Relaxed structures: TaSiC2

Biaxial strain was applied to TaSiC2 in the (0001) plane. Positive strain is tensile. Indices refer to the conventional cell of the ordered crystal (P3m1). The atoms and the rest of the lattice relaxed, so that the only stress is the imposed one.

TaSiC2 (P3m1), relaxed in PBE (VASP):
{"group": "P3m1", "cell": {"a": 3.221, "c": 16.567}, "sites": [["C", "1a", 0, 0, 0.3582], ["C", "1a", 0, 0, 0.872], ["C", "1b", "1/3", "2/3", 0.0564], ["C", "1b", "1/3", "2/3", 0.7217], ["C", "1c", "2/3", "1/3", 0.2073], ["C", "1c", "2/3", "1/3", 0.5405], ["Si", "1b", "1/3", "2/3", 0.1718], ["Si", "1b", "1/3", "2/3", 0.837], ["Si", "1c", "2/3", "1/3", 0.3238], ["Ta", "1a", 0, 0, 0.0026], ["Ta", "1a", 0, 0, 0.489], ["Ta", "1c", "2/3", "1/3", 0.6659]]}

TaSiC2 (P3m1), -1% biaxial strain in the (0001) plane, relaxed in PBE (VASP):
{"group": "P3m1", "cell": {"a": 3.189, "c": 16.659}, "sites": [["C", "1a", 0, 0, 0.3577], ["C", "1a", 0, 0, 0.872], ["C", "1b", "1/3", "2/3", 0.0572], ["C", "1b", "1/3", "2/3", 0.7225], ["C", "1c", "2/3", "1/3", 0.2073], ["C", "1c", "2/3", "1/3", 0.5411], ["Si", "1b", "1/3", "2/3", 0.1719], ["Si", "1b", "1/3", "2/3", 0.8372], ["Si", "1c", "2/3", "1/3", 0.3233], ["Ta", "1a", 0, 0, 0.0023], ["Ta", "1a", 0, 0, 0.488], ["Ta", "1c", "2/3", "1/3", 0.6657]]}

TaSiC2 (P3m1), -0.5% biaxial strain in the (0001) plane, relaxed in PBE (VASP):
{"group": "P3m1", "cell": {"a": 3.205, "c": 16.614}, "sites": [["C", "1a", 0, 0, 0.3579], ["C", "1a", 0, 0, 0.872], ["C", "1b", "1/3", "2/3", 0.0568], ["C", "1b", "1/3", "2/3", 0.7221], ["C", "1c", "2/3", "1/3", 0.2073], ["C", "1c", "2/3", "1/3", 0.5408], ["Si", "1b", "1/3", "2/3", 0.1719], ["Si", "1b", "1/3", "2/3", 0.8371], ["Si", "1c", "2/3", "1/3", 0.3236], ["Ta", "1a", 0, 0, 0.0024], ["Ta", "1a", 0, 0, 0.4885], ["Ta", "1c", "2/3", "1/3", 0.6658]]}

TaSiC2 (P3m1), +0.5% biaxial strain in the (0001) plane, relaxed in PBE (VASP):
{"group": "P3m1", "cell": {"a": 3.237, "c": 16.521}, "sites": [["C", "1a", 0, 0, 0.3584], ["C", "1a", 0, 0, 0.872], ["C", "1b", "1/3", "2/3", 0.056], ["C", "1b", "1/3", "2/3", 0.7213], ["C", "1c", "2/3", "1/3", 0.2073], ["C", "1c", "2/3", "1/3", 0.5401], ["Si", "1b", "1/3", "2/3", 0.1718], ["Si", "1b", "1/3", "2/3", 0.8369], ["Si", "1c", "2/3", "1/3", 0.3241], ["Ta", "1a", 0, 0, 0.0028], ["Ta", "1a", 0, 0, 0.4895], ["Ta", "1c", "2/3", "1/3", 0.666]]}

TaSiC2 (P3m1), +1% biaxial strain in the (0001) plane, relaxed in PBE (VASP):
{"group": "P3m1", "cell": {"a": 3.254, "c": 16.475}, "sites": [["C", "1a", 0, 0, 0.3586], ["C", "1a", 0, 0, 0.872], ["C", "1b", "1/3", "2/3", 0.0556], ["C", "1b", "1/3", "2/3", 0.7208], ["C", "1c", "2/3", "1/3", 0.2073], ["C", "1c", "2/3", "1/3", 0.5398], ["Si", "1b", "1/3", "2/3", 0.1718], ["Si", "1b", "1/3", "2/3", 0.8368], ["Si", "1c", "2/3", "1/3", 0.3243], ["Ta", "1a", 0, 0, 0.003], ["Ta", "1a", 0, 0, 0.49], ["Ta", "1c", "2/3", "1/3", 0.6661]]}

TaSiC2 (P3m1), +1% biaxial strain in the (0001) plane, other dimensions held, relaxed in PBE (VASP):
{"group": "P3m1", "cell": {"a": 3.254, "c": 16.567}, "sites": [["C", "1a", 0, 0, 0.3587], ["C", "1a", 0, 0, 0.872], ["C", "1b", "1/3", "2/3", 0.0557], ["C", "1b", "1/3", "2/3", 0.7209], ["C", "1c", "2/3", "1/3", 0.2073], ["C", "1c", "2/3", "1/3", 0.54], ["Si", "1b", "1/3", "2/3", 0.1717], ["Si", "1b", "1/3", "2/3", 0.8367], ["Si", "1c", "2/3", "1/3", 0.3242], ["Ta", "1a", 0, 0, 0.0029], ["Ta", "1a", 0, 0, 0.49], ["Ta", "1c", "2/3", "1/3", 0.666]]}
